Crystal record: Tm3Ni6Tl2 (Im-3m)

The starting structure is that of Gd3Ni6Al2 (Im-3m), with Gd replaced by Tm, and Al replaced by Tl.

Method
VASP relaxed the atoms and the lattice in PBE, with PBE PAW potentials (Ni_pv, Tm_3, Tl_d), a 520 eV cutoff, Gaussian smearing of 0.1 eV and 4×4×4 k-points along the computed cell's own vectors. The spins are collinear and spin–orbit coupling is left out, so no moment has an orbital part. An atom's moment is the part within a sphere round it, so the atoms' moments needn't add up to the cell's.

Computing times, on virtual CPUs of a shared server
Method | k-points | Work | Runs | Total CPU time
PBE (VASP) | 4×4×4 | 1 cell of 22 atoms, relaxed | 4 | 5.8 h
A total includes any relaxation, mostly from another method's geometry, and further runs for band edges, spin states, other properties or references, whose cells and meshes can differ.

The 4f electrons of Tm are frozen in the core, as in Tm³⁺, so no computed moment includes theirs. By Hund's rules the free ion has 7 μB, from spin and orbit together, and a crystal's field can lower that. The PBE formation energy is against the pure elements, each relaxed by the same method, and has no fitted corrections. In a test on known compounds, such values lay typically 0.05 eV per atom from measured enthalpies, and over 0.18 in one case of ten. It doesn't show whether the crystal is stable against other compounds.

Structure
The crystal is cubic (Im-3m). Its 22-atom cell in POSCAR format:
Tm3Ni6Tl2
1.0
-4.562 4.562 4.562
4.562 -4.562 4.562
4.562 4.562 -4.562
Ni Tm Tl
12 6 4
Direct
0.351 0.649 0
0 0.649 0.351
0.351 0 0.649
0.649 0 0.351
0.649 0.298 0.649
0.649 0.351 0
0.351 0.702 0.351
0 0.351 0.649
0.351 0.351 0.702
0.702 0.351 0.351
0.649 0.649 0.298
0.298 0.649 0.649
0.2919 0.2919 0
0 0.2919 0.2919
0 0.7081 0.7081
0.7081 0 0.7081
0.7081 0.7081 0
0.2919 0 0.2919
0 0 0.5
0.5 0 0
0 0.5 0
0.5 0.5 0.5

Spin moments in μB, without the 4f electrons of Tm, in the same order of atoms:
PBE: 0.00 0.00 0.00 0.00 0.00 0.00 0.00 0.00 0.00 0.00 0.00 0.00 0.00 0.00 0.00 0.00 0.00 0.00 0.00 0.00 0.00 0.00

Results
Net spin moment of the 22-atom cell, without the 4f electrons of Tm: PBE gives 0.00 μB
Formation energy: PBE gives −0.279 eV/atom
Volume: PBE gives 17.26 Å³ per atom

In PBE the state given has no atom with a moment of 0.1 μB or more, and no gap or one of under 0.1 eV. Its spins started with sizes of 1.5 μB on Ni. The crystal was first relaxed from a start with parallel spins, and two other patterns of signs were then tried at that geometry. Both ended with much the same moments as the first. An order that wasn't tried may lie lower. The relaxation kept the symmetry of the atoms and their starting spins. Any distortions of under 0.02 Å were then averaged out.